MgAlNS (P4/mmm)

MgAlNS was modelled from MgScNO (P4/mmm) by replacing O by S, then replacing Sc by Al.

We optimised the atoms and lattice with plane-wave r2SCAN in our DFT code, keeping the symmetry. We then ran the hybrid HSE06 (our DFT code) on the result. For comparison we relaxed it with PBEsol (VASP).

Computing times, on virtual CPUs of a shared AMD EPYC server
Method | k-points | One run
r2SCAN (our DFT code) | 8×8×5 | 13 s on 1 CPU
PBEsol (VASP) | 8×8×5 | not given
LAK (VASP) | 8×8×5 | not given
TASK (VASP) | 8×8×5 | not given
r2SCANh (VASP) | 5×5×3 | not given
HSE06 (our DFT code) | 5×5×3 | 14 s on 1 CPU
RPA@r2SCAN (VASP) | n/a | not given
One run is the wall time to compute the 4-atom cell from scratch, at fixed geometry with those k-points, plus any analysis of its bands, orbitals and charges, which differs between methods. The RPA's time for a cell covers about twenty starts of its program, on the primitive cell and several k-meshes, which count as one run.

A machine-learned potential finds that this structure, once disturbed, distorts and gains at least 619 meV per atom. The formation energy's elemental references include the S8 molecule.

The crystal is tetragonal (P4/mmm). Its primitive cell in extended XYZ format, in Å:
4
Lattice="3.2767 0 0 0 3.2767 0 0 0 4.7184" pbc="T T T"
N 0 0 2.359
S 1.638 1.638 0
Mg 0 0 0
Al 1.638 1.638 2.359

Mg has 2 N at 2.36 and 4 S at 2.32 Å; Al has 4 N at 2.32 and 2 S at 2.36 Å.

Property | Method and value
Band gap (eV) | r2SCAN gives 0.76, HSE06 gives 1.22, PBEsol gives 0.26
Formation energy (eV/atom) | r2SCAN gives −0.768, PBEsol gives −0.709
Volume per atom (Å³) | r2SCAN gives 12.67, PBEsol gives 12.64
Bulk modulus (GPa) | PBEsol gives 128
Harmonic-mean electron mass (m_e) | r2SCAN gives 0.125
Harmonic-mean hole mass (m_e) | r2SCAN gives 0.34

In r2SCAN the gap is direct; the valence edge is mainly N p and S p; the conduction edge is mainly Al s. TASK in the program VASP disagrees on the band gap, giving 1.79 eV.

At 0 K, r2SCAN finds it unstable, with imaginary vibration at the zone centre (down to 303i cm⁻¹). The RPA's numerical error is about 5 meV per atom in a crystal with a clear gap and 15 in one without, or at times three times that, so it doesn't resolve smaller differences. In RPA@r2SCAN (VASP), at the r2SCAN geometry, this crystal's formation energy from the elements is −0.874 eV/atom.